Crystal record: MnLaYO4 (I4mm)

MnLaYO4 was derived from MgLaLuO4 (I4mm; itself made from MgLa2O4 by substitution) by replacing Lu by Y, then replacing Mg by Mn.

We optimised the atoms and lattice with plane-wave PBE in VASP, keeping the symmetry. For comparison we relaxed it with the machine-learned potential SevenNet-0.

Computing times, on virtual CPUs of a shared server
Method | k-points | One run
PBE (VASP) | 10×10×10 | 3.7 min on 4 CPUs
SevenNet-0 | n/a | under 1 s on 1 CPU
One run is the wall time to compute the 7-atom cell from scratch, at fixed geometry with those k-points, plus any analysis of its bands, orbitals and charges, which differs between methods.

A machine-learned potential finds that this structure, once disturbed, distorts and gains at least 182 meV per atom. The density of states is a broadened average over interpolated bands, and can be 20% or more from the value at the Fermi level itself. PBE often misses the gap of magnetic compounds like this one. The formation energy's elemental references include antiferromagnetic fcc Mn. Bulk MnLaYO4 was computed with parallel spins. At its relaxed geometry under PBE, one antiparallel start ends about 190 meV per magnetic atom higher, and no other order was tried.

Property | PBE | SevenNet-0
Formation energy (eV/atom) | −2.710 | n/a
Spin moment per atom (μB) | 0.51 | n/a
Volume per atom (Å³) | 13.10 | 13.96
Density of states at E_F (states/eV per atom) | 0.36 | n/a

It has no band gap in PBE, and the states at the Fermi level are mainly Mn d.

At 0 K, SevenNet-0 finds it unstable, with imaginary vibration at the zone centre (down to 152i cm⁻¹).

The crystal is tetragonal, I4mm (No. 107), with a = 3.789 Å, c = 12.774 Å. Its sites are O 4b (0, 1/2, 0.4909), 2a (0, 0, 0.1910), 2a (0, 0, 0.8222); Mn 2a (0, 0, 0.9961); La 2a (0, 0, 0.6458); Y 2a (0, 0, 0.3631).